Relaxed structures from a DFT study of Nb on Ge's site in Ge (Fd-3m)

They can include metastable forms and reference structures, such as a clean host or a free molecule. Learned potentials proposed many of the starting structures, and made any amorphous part.

A periodic cell (Ge53Nb, charge -3, net moment 2 μB), relaxed in HSE06:
54
Lattice="8.5147 -8.5147 0 8.5147 0 8.5147 0 -8.5147 8.5147" pbc="T T T"
Nb 8.434 -7.031 1.46
Ge 5.017 -3.611 1.942
Ge 1.837 -0.431 1.966
Ge 6.926 -5.531 2.943
Ge 6.598 -8.016 3.36
Ge 9.33 -10.655 3.475
Ge 3.641 -5.007 3.49
Ge 7.861 -9.346 4.941
Ge 5.029 -6.52 4.893
Ge 10.741 -6.443 4.932
Ge 2.168 -3.615 4.873
Ge 7.918 -3.59 4.928
Ge 5.02 -0.752 4.867
Ge 12.091 -10.678 6.309
Ge 9.232 -7.822 6.335
Ge 6.394 -4.994 6.313
Ge 9.295 -13.492 6.359
Ge 6.345 -10.61 6.368
Ge 3.452 -7.724 6.461
Ge 7.828 -12.027 7.673
Ge 10.665 -9.248 7.742
Ge 13.451 -6.419 7.664
Ge 4.987 -3.581 7.749
Ge 4.89 -9.211 7.788
Ge 7.804 -6.398 7.762
Ge 10.621 -3.488 7.79
Ge 1.83 -6.511 8.007
Ge 7.923 -0.411 8.014
Ge 6.557 -13.656 8.953
Ge 12.022 -13.517 9.101
Ge 14.931 -10.622 9.091
Ge 9.221 -10.65 9.185
Ge 6.367 -7.808 9.197
Ge 12.075 -7.809 9.182
Ge 9.218 -4.965 9.195
Ge 3.42 -10.532 9.278
Ge 10.692 -12.054 10.577
Ge 13.476 -9.289 10.569
Ge 7.795 -9.234 10.612
Ge 4.924 -6.379 10.596
Ge 10.649 -6.389 10.607
Ge 7.796 -3.515 10.592
Ge 9.388 -13.629 11.932
Ge 12.057 -16.423 11.987
Ge 14.899 -13.483 12.008
Ge 6.411 -10.747 12.002
Ge 9.216 -7.804 12.049
Ge 12.035 -10.617 12.055
Ge 13.472 -12.061 13.434
Ge 10.625 -9.211 13.506
Ge 7.789 -6.372 13.466
Ge 14.911 -16.4 14.866
Ge 12.024 -13.455 14.879
Ge 9.145 -10.542 14.995

A periodic cell (Ge53Nb, charge -2, net moment 1 μB), relaxed in HSE06:
54
Lattice="8.5147 -8.5147 0 8.5147 0 8.5147 0 -8.5147 8.5147" pbc="T T T"
Ge 7.986 -6.48 1.937
Nb 7.932 -9.143 2.045
Ge 2.018 -0.645 2.02
Ge 5.005 -3.541 2.12
Ge 6.317 -7.603 3.508
Ge 9.379 -10.786 3.623
Ge 3.605 -4.981 3.559
Ge 7.84 -9.244 4.896
Ge 10.647 -6.379 4.901
Ge 7.848 -3.501 4.978
Ge 5.021 -0.661 4.979
Ge 4.93 -6.373 5.107
Ge 2.238 -3.648 5.116
Ge 6.377 -10.616 6.331
Ge 9.226 -7.788 6.349
Ge 9.218 -13.566 6.442
Ge 12.141 -10.608 6.429
Ge 6.411 -4.897 6.423
Ge 3.425 -7.78 6.465
Ge 13.522 -6.347 7.744
Ge 7.795 -12.047 7.75
Ge 4.94 -9.218 7.767
Ge 10.648 -9.201 7.786
Ge 7.817 -6.371 7.799
Ge 10.667 -3.516 7.755
Ge 4.961 -3.552 7.9
Ge 1.718 -6.727 8.004
Ge 15.028 -10.451 8.968
Ge 11.917 -13.609 9.085
Ge 6.436 -13.499 9.232
Ge 9.228 -10.647 9.205
Ge 6.368 -7.799 9.207
Ge 12.079 -7.739 9.18
Ge 9.255 -4.924 9.209
Ge 3.535 -10.633 9.251
Ge 10.659 -12.098 10.59
Ge 7.817 -9.206 10.615
Ge 13.483 -9.133 10.588
Ge 4.907 -6.376 10.585
Ge 10.659 -6.355 10.628
Ge 7.861 -3.512 10.626
Ge 12.045 -16.367 12.025
Ge 9.187 -13.486 12.023
Ge 14.888 -13.459 11.97
Ge 12.087 -10.629 11.966
Ge 6.409 -10.622 12.074
Ge 9.239 -7.789 12.058
Ge 13.486 -12.043 13.402
Ge 10.688 -9.239 13.43
Ge 7.782 -6.344 13.423
Ge 12.071 -13.467 14.85
Ge 9.233 -10.544 14.939
Ge 15.011 -16.317 14.952
Ge 8.32 -8.734 16.406

A periodic cell (Ge53Nb, charge +1), relaxed in DD-RSH-CAM:
54
Lattice="8.5147 -8.5147 0 8.5147 0 8.5147 0 -8.5147 8.5147" pbc="T T T"
Nb 7.955 -9.069 2.015
Ge 7.929 -6.445 2.003
Ge 2.068 -0.588 2.004
Ge 5.02 -3.495 2.116
Ge 3.571 -4.941 3.469
Ge 9.298 -10.711 3.562
Ge 6.32 -7.721 3.566
Ge 10.655 -6.377 4.941
Ge 7.786 -9.242 4.994
Ge 4.904 -6.284 5.045
Ge 2.229 -3.604 5.044
Ge 7.856 -3.448 5
Ge 5.069 -0.659 5
Ge 9.247 -13.526 6.391
Ge 6.345 -10.68 6.37
Ge 12.12 -10.581 6.387
Ge 3.498 -7.78 6.39
Ge 9.242 -7.788 6.369
Ge 6.449 -4.911 6.386
Ge 7.835 -12.057 7.757
Ge 4.966 -9.194 7.757
Ge 10.65 -9.212 7.797
Ge 7.814 -6.382 7.797
Ge 13.535 -6.364 7.782
Ge 4.888 -3.627 7.803
Ge 10.665 -3.5 7.783
Ge 1.848 -6.665 7.89
Ge 14.984 -10.564 8.97
Ge 11.913 -13.629 9.145
Ge 6.437 -13.473 9.219
Ge 3.553 -10.596 9.22
Ge 9.231 -10.643 9.205
Ge 6.381 -7.799 9.204
Ge 12.101 -7.782 9.193
Ge 9.247 -4.935 9.192
Ge 10.619 -12.113 10.589
Ge 13.474 -9.252 10.615
Ge 7.822 -9.205 10.602
Ge 4.914 -6.41 10.591
Ge 10.649 -6.382 10.607
Ge 7.775 -3.555 10.609
Ge 14.849 -13.488 12.009
Ge 12.054 -10.692 12.011
Ge 9.235 -7.792 12.037
Ge 12.063 -16.355 12.076
Ge 9.194 -13.482 12.076
Ge 6.43 -10.6 12.07
Ge 13.452 -12.089 13.448
Ge 10.689 -9.213 13.409
Ge 7.815 -6.335 13.408
Ge 12.056 -13.49 14.915
Ge 15.05 -16.274 14.959
Ge 9.272 -10.498 14.963
Ge 8.286 -8.746 16.46

A periodic cell (Ge53Nb, net moment 1 μB), relaxed in DD-RSH-CAM:
54
Lattice="8.5147 -8.5147 0 8.5147 0 8.5147 0 -8.5147 8.5147" pbc="T T T"
Ge 7.937 -6.455 2.007
Ge 2.059 -0.57 1.997
Nb 7.96 -9.063 2.06
Ge 5.012 -3.501 2.119
Ge 3.569 -4.941 3.495
Ge 9.321 -10.728 3.569
Ge 6.298 -7.703 3.582
Ge 10.652 -6.378 4.93
Ge 7.784 -9.24 4.976
Ge 7.851 -3.462 5.002
Ge 5.054 -0.661 5.002
Ge 4.905 -6.286 5.068
Ge 2.222 -3.6 5.064
Ge 9.245 -13.548 6.402
Ge 6.353 -10.678 6.363
Ge 12.131 -10.599 6.409
Ge 3.48 -7.786 6.396
Ge 9.238 -7.792 6.362
Ge 6.428 -4.896 6.412
Ge 7.827 -12.069 7.759
Ge 4.959 -9.204 7.756
Ge 10.65 -9.214 7.794
Ge 7.812 -6.38 7.792
Ge 13.531 -6.363 7.77
Ge 10.667 -3.503 7.769
Ge 1.808 -6.713 7.912
Ge 4.906 -3.603 7.865
Ge 15.027 -10.52 8.941
Ge 11.902 -13.643 9.111
Ge 6.43 -13.484 9.231
Ge 3.542 -10.6 9.229
Ge 9.228 -10.649 9.203
Ge 6.377 -7.802 9.202
Ge 12.098 -7.777 9.19
Ge 9.254 -4.937 9.187
Ge 10.628 -12.122 10.58
Ge 7.821 -9.207 10.603
Ge 13.496 -9.22 10.607
Ge 4.909 -6.4 10.581
Ge 10.654 -6.377 10.612
Ge 7.806 -3.533 10.594
Ge 14.865 -13.476 11.979
Ge 12.066 -10.682 11.982
Ge 9.236 -7.792 12.043
Ge 12.067 -16.354 12.065
Ge 9.191 -13.478 12.067
Ge 6.425 -10.604 12.075
Ge 13.464 -12.081 13.423
Ge 10.687 -9.232 13.406
Ge 7.8 -6.337 13.407
Ge 12.064 -13.483 14.893
Ge 15.044 -16.292 14.961
Ge 9.252 -10.505 14.964
Ge 8.319 -8.714 16.455

A periodic cell (Ge53Nb, charge -1, net moment 2 μB), relaxed in DD-RSH-CAM:
54
Lattice="8.5147 -8.5147 0 8.5147 0 8.5147 0 -8.5147 8.5147" pbc="T T T"
Ge 7.976 -6.45 1.922
Ge 2.064 -0.638 2.003
Nb 7.96 -9.116 2.075
Ge 5.006 -3.535 2.127
Ge 6.35 -7.583 3.524
Ge 3.588 -4.979 3.54
Ge 9.392 -10.743 3.611
Ge 7.822 -9.237 4.926
Ge 10.647 -6.379 4.906
Ge 7.843 -3.497 4.983
Ge 5.032 -0.668 4.989
Ge 4.903 -6.371 5.1
Ge 2.227 -3.654 5.109
Ge 6.365 -10.627 6.339
Ge 12.129 -10.611 6.418
Ge 9.231 -7.785 6.354
Ge 6.403 -4.91 6.407
Ge 9.227 -13.566 6.451
Ge 3.42 -7.772 6.473
Ge 7.804 -12.042 7.75
Ge 13.528 -6.352 7.749
Ge 4.946 -9.205 7.764
Ge 10.65 -9.205 7.789
Ge 7.81 -6.373 7.794
Ge 10.667 -3.512 7.755
Ge 4.912 -3.604 7.88
Ge 1.731 -6.72 8.021
Ge 15.01 -10.501 8.907
Ge 11.896 -13.627 9.118
Ge 6.43 -13.483 9.221
Ge 3.552 -10.633 9.234
Ge 9.23 -10.644 9.206
Ge 6.372 -7.798 9.207
Ge 12.093 -7.754 9.183
Ge 9.245 -4.922 9.197
Ge 10.653 -12.091 10.599
Ge 7.817 -9.206 10.612
Ge 13.537 -9.169 10.581
Ge 4.913 -6.381 10.59
Ge 10.65 -6.364 10.618
Ge 7.83 -3.484 10.609
Ge 12.057 -16.364 12.04
Ge 9.187 -13.484 12.031
Ge 14.887 -13.453 11.974
Ge 12.097 -10.625 11.969
Ge 6.415 -10.617 12.074
Ge 9.236 -7.79 12.054
Ge 13.477 -12.05 13.411
Ge 10.694 -9.225 13.426
Ge 7.796 -6.334 13.42
Ge 15.024 -16.31 14.95
Ge 12.068 -13.475 14.86
Ge 9.237 -10.54 14.935
Ge 8.274 -8.785 16.435

A periodic cell (Ge53Nb, charge -2, net moment 3 μB), relaxed in DD-RSH-CAM:
54
Lattice="8.5147 -8.5147 0 8.5147 0 8.5147 0 -8.5147 8.5147" pbc="T T T"
Ge 4.948 -3.545 1.974
Ge 1.881 -0.466 1.975
Ge 6.934 -5.52 2.955
Ge 6.491 -7.962 3.421
Ge 9.322 -10.664 3.468
Ge 3.618 -5.011 3.49
Ge 7.869 -9.319 4.92
Ge 4.981 -6.509 4.927
Ge 10.734 -6.452 4.925
Ge 2.157 -3.614 4.889
Ge 7.92 -3.56 4.947
Ge 5.023 -0.749 4.883
Ge 12.089 -10.678 6.308
Ge 9.232 -7.819 6.338
Ge 6.408 -5 6.308
Ge 9.291 -13.518 6.371
Ge 6.358 -10.621 6.356
Ge 3.446 -7.747 6.462
Ge 7.839 -12.042 7.692
Ge 10.661 -9.253 7.735
Ge 13.456 -6.433 7.683
Ge 4.989 -3.584 7.734
Ge 4.909 -9.214 7.775
Ge 7.807 -6.401 7.764
Ge 10.625 -3.501 7.78
Ge 1.863 -6.534 7.993
Ge 7.945 -0.443 7.994
Ge 6.441 -13.551 9.035
Ge 12.032 -13.529 9.087
Ge 14.946 -10.629 9.077
Ge 9.224 -10.646 9.188
Ge 3.417 -10.523 9.246
Ge 6.369 -7.81 9.194
Ge 12.062 -7.816 9.182
Ge 9.22 -4.964 9.192
Nb 8.525 -15.63 9.907
Ge 13.481 -9.293 10.546
Ge 10.699 -12.061 10.557
Ge 7.799 -9.229 10.609
Ge 4.929 -6.38 10.588
Ge 10.639 -6.395 10.604
Ge 7.796 -3.519 10.586
Ge 12.075 -16.419 11.986
Ge 9.37 -13.577 11.959
Ge 14.902 -13.487 12.001
Ge 6.419 -10.734 12.006
Ge 12.046 -10.627 12.047
Ge 9.217 -7.807 12.053
Ge 13.482 -12.066 13.427
Ge 10.633 -9.219 13.49
Ge 7.789 -6.375 13.462
Ge 14.929 -16.397 14.875
Ge 12.039 -13.458 14.871
Ge 9.167 -10.541 14.989

A periodic cell (Ge53Nb, charge -3, net moment 2 μB), relaxed in DD-RSH-CAM:
54
Lattice="8.5147 -8.5147 0 8.5147 0 8.5147 0 -8.5147 8.5147" pbc="T T T"
Nb 8.434 -7.025 1.464
Ge 5.018 -3.614 1.93
Ge 1.824 -0.418 1.951
Ge 6.918 -5.522 2.95
Ge 6.604 -8.013 3.356
Ge 9.339 -10.653 3.467
Ge 3.647 -5.007 3.488
Ge 7.866 -9.35 4.938
Ge 5.032 -6.526 4.892
Ge 10.745 -6.448 4.929
Ge 2.169 -3.618 4.87
Ge 7.924 -3.592 4.927
Ge 5.024 -0.753 4.864
Ge 12.092 -10.678 6.306
Ge 9.23 -7.82 6.334
Ge 6.393 -4.993 6.311
Ge 9.302 -13.497 6.365
Ge 6.343 -10.607 6.37
Ge 3.448 -7.718 6.466
Ge 7.83 -12.027 7.673
Ge 10.665 -9.248 7.74
Ge 13.452 -6.422 7.662
Ge 4.885 -9.211 7.791
Ge 7.802 -6.397 7.763
Ge 4.986 -3.581 7.751
Ge 10.622 -3.483 7.791
Ge 1.819 -6.526 8.016
Ge 7.938 -0.398 8.026
Ge 6.564 -13.664 8.954
Ge 12.016 -13.524 9.093
Ge 14.938 -10.615 9.083
Ge 9.22 -10.648 9.186
Ge 6.364 -7.808 9.198
Ge 12.073 -7.807 9.182
Ge 9.218 -4.963 9.195
Ge 3.414 -10.527 9.287
Ge 10.693 -12.056 10.574
Ge 13.478 -9.289 10.566
Ge 7.792 -9.233 10.615
Ge 4.919 -6.378 10.596
Ge 10.648 -6.387 10.609
Ge 7.796 -3.509 10.591
Ge 9.387 -13.635 11.928
Ge 12.054 -16.433 11.979
Ge 14.9 -13.484 12.006
Ge 6.41 -10.755 12
Ge 12.033 -10.615 12.056
Ge 9.216 -7.803 12.053
Ge 13.472 -12.061 13.435
Ge 10.624 -9.211 13.511
Ge 7.788 -6.372 13.472
Ge 14.916 -16.408 14.871
Ge 12.021 -13.454 14.881
Ge 9.138 -10.538 15.002

A periodic cell (Ge53Nb, charge -2, net moment 1 μB), relaxed in DD-RSH-CAM:
54
Lattice="8.5147 -8.5147 0 8.5147 0 8.5147 0 -8.5147 8.5147" pbc="T T T"
Ge 8.004 -6.491 1.926
Ge 2.009 -0.629 2.009
Nb 7.925 -9.146 2.053
Ge 5.006 -3.541 2.116
Ge 6.322 -7.594 3.506
Ge 9.386 -10.782 3.618
Ge 3.607 -4.984 3.558
Ge 7.839 -9.241 4.889
Ge 10.646 -6.378 4.9
Ge 7.85 -3.499 4.979
Ge 5.024 -0.658 4.981
Ge 4.93 -6.375 5.114
Ge 2.24 -3.65 5.119
Ge 6.377 -10.612 6.328
Ge 9.224 -7.789 6.345
Ge 9.222 -13.572 6.447
Ge 12.144 -10.607 6.431
Ge 6.413 -4.894 6.426
Ge 3.416 -7.775 6.472
Ge 7.793 -12.048 7.748
Ge 13.526 -6.349 7.742
Ge 4.937 -9.217 7.765
Ge 10.646 -9.201 7.786
Ge 7.818 -6.372 7.799
Ge 10.666 -3.515 7.753
Ge 4.957 -3.555 7.907
Ge 1.709 -6.735 8.017
Ge 15.029 -10.448 8.953
Ge 11.909 -13.617 9.077
Ge 6.442 -13.506 9.236
Ge 9.228 -10.65 9.205
Ge 6.366 -7.8 9.206
Ge 12.08 -7.74 9.179
Ge 9.252 -4.921 9.209
Ge 3.53 -10.629 9.252
Ge 10.661 -12.103 10.59
Ge 7.818 -9.205 10.615
Ge 13.491 -9.134 10.585
Ge 4.902 -6.375 10.582
Ge 10.657 -6.355 10.626
Ge 7.855 -3.503 10.62
Ge 12.043 -16.37 12.024
Ge 9.183 -13.489 12.022
Ge 14.888 -13.458 11.966
Ge 12.09 -10.628 11.962
Ge 6.409 -10.621 12.073
Ge 9.24 -7.789 12.062
Ge 13.485 -12.043 13.402
Ge 10.69 -9.242 13.432
Ge 7.779 -6.344 13.426
Ge 12.071 -13.468 14.851
Ge 9.227 -10.538 14.946
Ge 15.02 -16.326 14.962
Ge 8.327 -8.732 16.423

A periodic cell (Ge53Nb, charge +1), relaxed in HSE06:
54
Lattice="8.5147 -8.5147 0 8.5147 0 8.5147 0 -8.5147 8.5147" pbc="T T T"
Nb 7.964 -9.059 2.007
Ge 7.907 -6.434 2.024
Ge 2.077 -0.61 2.023
Ge 5.019 -3.497 2.121
Ge 3.571 -4.941 3.473
Ge 9.284 -10.713 3.568
Ge 6.317 -7.736 3.573
Ge 10.655 -6.378 4.944
Ge 7.787 -9.241 5.004
Ge 4.908 -6.285 5.04
Ge 2.227 -3.602 5.039
Ge 7.854 -3.452 4.998
Ge 5.064 -0.661 4.998
Ge 9.238 -13.513 6.382
Ge 6.345 -10.681 6.372
Ge 12.116 -10.582 6.383
Ge 3.511 -7.787 6.379
Ge 9.243 -7.786 6.375
Ge 6.449 -4.915 6.383
Ge 7.832 -12.055 7.761
Ge 4.968 -9.196 7.761
Ge 10.65 -9.216 7.797
Ge 7.812 -6.38 7.798
Ge 13.53 -6.363 7.782
Ge 4.892 -3.622 7.793
Ge 10.666 -3.504 7.783
Ge 1.868 -6.646 7.857
Ge 14.977 -10.57 8.993
Ge 11.923 -13.62 9.147
Ge 6.429 -13.47 9.217
Ge 3.557 -10.604 9.218
Ge 9.229 -10.642 9.206
Ge 6.383 -7.801 9.206
Ge 12.094 -7.78 9.191
Ge 9.25 -4.939 9.192
Ge 10.622 -12.108 10.588
Ge 7.821 -9.207 10.605
Ge 13.464 -9.246 10.62
Ge 4.919 -6.407 10.589
Ge 10.65 -6.381 10.61
Ge 7.781 -3.565 10.615
Ge 14.852 -13.491 12.013
Ge 12.052 -10.691 12.015
Ge 9.235 -7.792 12.035
Ge 12.066 -16.347 12.075
Ge 9.202 -13.479 12.076
Ge 6.428 -10.602 12.072
Ge 13.457 -12.087 13.446
Ge 10.689 -9.211 13.407
Ge 7.819 -6.337 13.407
Ge 12.059 -13.487 14.91
Ge 15.042 -16.266 14.951
Ge 9.279 -10.505 14.954
Ge 8.276 -8.755 16.445

A periodic cell (Ge53Nb, atomic moments summing to 0.7 μB), relaxed in HSE06:
54
Lattice="8.5147 -8.5147 0 8.5147 0 8.5147 0 -8.5147 8.5147" pbc="T T T"
Ge 7.913 -6.446 2.025
Ge 2.069 -0.593 2.016
Nb 7.972 -9.052 2.057
Ge 5.01 -3.504 2.123
Ge 3.57 -4.941 3.499
Ge 9.307 -10.731 3.579
Ge 6.295 -7.718 3.591
Ge 10.652 -6.378 4.933
Ge 7.785 -9.24 4.988
Ge 7.849 -3.466 4.999
Ge 5.05 -0.663 4.998
Ge 4.908 -6.287 5.064
Ge 2.222 -3.599 5.059
Ge 9.237 -13.535 6.392
Ge 6.35 -10.68 6.365
Ge 12.129 -10.6 6.406
Ge 3.492 -7.795 6.387
Ge 9.24 -7.789 6.368
Ge 6.427 -4.899 6.409
Ge 7.825 -12.066 7.762
Ge 4.962 -9.206 7.759
Ge 10.652 -9.217 7.794
Ge 7.812 -6.378 7.792
Ge 13.528 -6.364 7.77
Ge 10.666 -3.505 7.768
Ge 1.823 -6.696 7.879
Ge 4.908 -3.601 7.858
Ge 15.023 -10.524 8.961
Ge 11.909 -13.635 9.115
Ge 6.422 -13.48 9.227
Ge 3.546 -10.608 9.226
Ge 9.227 -10.647 9.204
Ge 6.381 -7.803 9.203
Ge 12.094 -7.775 9.189
Ge 9.256 -4.94 9.187
Ge 10.629 -12.117 10.579
Ge 7.82 -9.208 10.607
Ge 13.487 -9.215 10.613
Ge 4.914 -6.399 10.58
Ge 10.655 -6.376 10.614
Ge 7.811 -3.542 10.599
Ge 14.865 -13.477 11.982
Ge 12.064 -10.681 11.985
Ge 9.236 -7.792 12.04
Ge 12.069 -16.347 12.065
Ge 9.197 -13.476 12.067
Ge 6.423 -10.606 12.075
Ge 13.465 -12.08 13.422
Ge 10.688 -9.229 13.404
Ge 7.802 -6.337 13.404
Ge 12.065 -13.481 14.891
Ge 15.037 -16.284 14.951
Ge 9.259 -10.511 14.954
Ge 8.313 -8.719 16.439

A periodic cell (Ge53Nb, charge -1, atomic moments summing to 1.3 μB), relaxed in HSE06:
54
Lattice="8.5147 -8.5147 0 8.5147 0 8.5147 0 -8.5147 8.5147" pbc="T T T"
Ge 7.96 -6.438 1.935
Ge 2.071 -0.653 2.018
Nb 7.971 -9.111 2.07
Ge 5.003 -3.536 2.13
Ge 6.347 -7.594 3.523
Ge 3.586 -4.978 3.541
Ge 9.381 -10.746 3.619
Ge 7.823 -9.236 4.935
Ge 10.648 -6.379 4.91
Ge 7.84 -3.501 4.982
Ge 5.029 -0.67 4.987
Ge 4.905 -6.371 5.09
Ge 2.226 -3.652 5.104
Ge 6.366 -10.63 6.343
Ge 9.222 -13.558 6.443
Ge 12.127 -10.612 6.415
Ge 9.234 -7.783 6.36
Ge 6.401 -4.915 6.404
Ge 3.433 -7.778 6.463
Ge 13.525 -6.35 7.749
Ge 7.805 -12.041 7.754
Ge 4.95 -9.206 7.767
Ge 10.651 -9.207 7.79
Ge 7.809 -6.371 7.795
Ge 10.667 -3.513 7.757
Ge 4.914 -3.602 7.871
Ge 1.744 -6.71 8
Ge 15.005 -10.507 8.926
Ge 11.903 -13.618 9.123
Ge 6.423 -13.478 9.219
Ge 3.555 -10.637 9.233
Ge 9.229 -10.641 9.208
Ge 6.375 -7.797 9.21
Ge 12.09 -7.752 9.181
Ge 9.25 -4.926 9.197
Ge 10.652 -12.087 10.6
Ge 7.814 -9.208 10.617
Ge 13.526 -9.167 10.582
Ge 4.916 -6.379 10.59
Ge 10.652 -6.366 10.621
Ge 7.837 -3.493 10.614
Ge 12.059 -16.358 12.041
Ge 9.193 -13.481 12.034
Ge 14.888 -13.454 11.977
Ge 12.095 -10.626 11.973
Ge 6.412 -10.62 12.075
Ge 9.236 -7.791 12.052
Ge 13.479 -12.049 13.412
Ge 10.693 -9.223 13.425
Ge 7.798 -6.334 13.417
Ge 15.016 -16.302 14.94
Ge 12.069 -13.472 14.859
Ge 9.242 -10.546 14.927
Ge 8.262 -8.793 16.421

A periodic cell (Ge53Nb, charge -2, atomic moments summing to 2 μB), relaxed in HSE06:
54
Lattice="8.5147 -8.5147 0 8.5147 0 8.5147 0 -8.5147 8.5147" pbc="T T T"
Ge 4.948 -3.545 1.983
Ge 1.896 -0.48 1.99
Ge 6.942 -5.529 2.944
Ge 6.483 -7.962 3.426
Ge 9.314 -10.666 3.475
Ge 3.612 -5.01 3.49
Ge 7.864 -9.316 4.921
Ge 4.98 -6.501 4.928
Ge 10.729 -6.448 4.924
Ge 2.159 -3.61 4.891
Ge 7.911 -3.559 4.947
Ge 5.02 -0.75 4.887
Ge 12.09 -10.679 6.311
Ge 9.233 -7.82 6.337
Ge 6.409 -5.001 6.311
Ge 9.286 -13.511 6.365
Ge 6.36 -10.623 6.355
Ge 3.452 -7.752 6.456
Ge 7.837 -12.042 7.694
Ge 10.661 -9.253 7.736
Ge 13.455 -6.43 7.685
Ge 4.989 -3.585 7.735
Ge 4.914 -9.214 7.774
Ge 7.81 -6.403 7.764
Ge 10.624 -3.505 7.779
Ge 1.877 -6.518 7.981
Ge 7.929 -0.459 7.981
Ge 6.434 -13.543 9.033
Ge 12.037 -13.522 9.096
Ge 14.937 -10.633 9.086
Ge 9.224 -10.647 9.186
Ge 3.424 -10.53 9.239
Ge 6.371 -7.811 9.194
Ge 12.061 -7.816 9.18
Ge 9.219 -4.964 9.193
Nb 8.535 -15.643 9.899
Ge 13.477 -9.29 10.549
Ge 10.697 -12.059 10.56
Ge 7.802 -9.228 10.608
Ge 4.934 -6.381 10.589
Ge 10.639 -6.396 10.602
Ge 7.795 -3.522 10.588
Ge 12.078 -16.411 11.994
Ge 9.37 -13.569 11.964
Ge 14.9 -13.486 12.003
Ge 6.418 -10.726 12.005
Ge 12.047 -10.629 12.046
Ge 9.219 -7.807 12.053
Ge 13.481 -12.065 13.429
Ge 10.635 -9.22 13.488
Ge 7.789 -6.374 13.459
Ge 14.923 -16.39 14.87
Ge 12.041 -13.46 14.869
Ge 9.171 -10.548 14.981

A periodic cell (Ge53Nb, charge -3, atomic moments summing to 1.3 μB), relaxed in HSE06:
54
Lattice="8.5147 -8.5147 0 8.5147 0 8.5147 0 -8.5147 8.5147" pbc="T T T"
Nb 8.434 -7.032 1.46
Ge 5.017 -3.611 1.943
Ge 1.836 -0.433 1.967
Ge 6.926 -5.53 2.942
Ge 6.596 -8.016 3.357
Ge 9.329 -10.656 3.476
Ge 3.641 -5.005 3.491
Ge 7.86 -9.344 4.939
Ge 5.03 -6.517 4.893
Ge 10.74 -6.442 4.931
Ge 2.169 -3.614 4.875
Ge 7.916 -3.591 4.926
Ge 5.02 -0.753 4.868
Ge 12.092 -10.678 6.31
Ge 9.231 -7.821 6.334
Ge 6.395 -4.994 6.313
Ge 9.296 -13.493 6.359
Ge 6.347 -10.61 6.367
Ge 3.454 -7.724 6.46
Ge 7.828 -12.028 7.672
Ge 10.664 -9.248 7.741
Ge 13.452 -6.418 7.664
Ge 4.891 -9.212 7.788
Ge 7.804 -6.397 7.763
Ge 4.987 -3.583 7.751
Ge 10.621 -3.487 7.79
Ge 1.832 -6.512 8.006
Ge 7.923 -0.413 8.014
Ge 6.557 -13.656 8.952
Ge 12.021 -13.517 9.102
Ge 14.931 -10.622 9.092
Ge 9.22 -10.649 9.184
Ge 6.366 -7.808 9.197
Ge 12.073 -7.807 9.18
Ge 9.219 -4.964 9.196
Ge 3.422 -10.534 9.279
Ge 10.691 -12.054 10.577
Ge 13.474 -9.288 10.568
Ge 7.795 -9.234 10.612
Ge 4.924 -6.378 10.597
Ge 10.65 -6.388 10.609
Ge 7.795 -3.515 10.594
Ge 9.388 -13.629 11.931
Ge 12.056 -16.423 11.987
Ge 14.899 -13.483 12.009
Ge 6.411 -10.747 12.002
Ge 9.216 -7.803 12.049
Ge 12.036 -10.618 12.055
Ge 13.472 -12.061 13.436
Ge 10.626 -9.21 13.504
Ge 7.789 -6.373 13.468
Ge 14.91 -16.401 14.867
Ge 12.023 -13.456 14.879
Ge 9.145 -10.544 14.992

A periodic cell (Ge53Nb, charge -3), relaxed in HSE06:
54
Lattice="8.5147 -8.5147 0 8.5147 0 8.5147 0 -8.5147 8.5147" pbc="T T T"
Ge 1.653 -0.618 1.584
Ge 7.957 -6.409 2.05
Ge 4.928 -3.54 2.117
Ge 9.277 -10.607 3.456
Ge 6.426 -7.74 3.507
Ge 3.532 -4.979 3.563
Ge 7.844 -9.206 4.895
Ge 10.636 -6.266 4.859
Ge 4.919 -6.433 4.982
Ge 2.073 -3.574 4.958
Ge 4.917 -0.67 5.032
Ge 7.636 -3.399 5.12
Ge 6.417 -10.64 6.327
Ge 9.278 -7.773 6.32
Ge 9.23 -13.579 6.42
Ge 12.044 -10.711 6.407
Ge 6.308 -4.999 6.441
Ge 3.45 -7.797 6.452
Ge 4.942 -9.269 7.741
Ge 7.805 -12.086 7.762
Ge 10.641 -9.235 7.789
Ge 7.818 -6.413 7.779
Ge 13.517 -6.387 7.775
Ge 10.675 -3.569 7.768
Ge 1.636 -6.858 7.922
Ge 4.95 -3.565 7.9
Ge 8.281 -0.406 8.035
Ge 12.002 -13.717 9.063
Ge 15.043 -10.543 9.09
Ge 9.231 -10.696 9.228
Ge 3.485 -10.6 9.238
Ge 6.384 -7.868 9.175
Ge 12.083 -7.806 9.213
Ge 9.218 -4.964 9.216
Ge 6.412 -13.479 9.257
Nb 10.562 -14.987 10.638
Ge 7.803 -9.261 10.626
Ge 13.556 -9.227 10.588
Ge 4.975 -6.539 10.639
Ge 10.629 -6.404 10.631
Ge 7.768 -3.54 10.621
Ge 10.599 -12.122 10.681
Ge 11.958 -16.71 11.854
Ge 14.875 -13.538 12.002
Ge 12.091 -10.659 11.99
Ge 6.287 -10.58 12.074
Ge 9.21 -7.828 12.076
Ge 9.058 -13.288 12.223
Ge 13.5 -12.08 13.423
Ge 10.676 -9.265 13.446
Ge 7.752 -6.401 13.472
Ge 12.087 -13.495 14.867
Ge 14.985 -16.395 15.001
Ge 9.24 -10.581 14.973
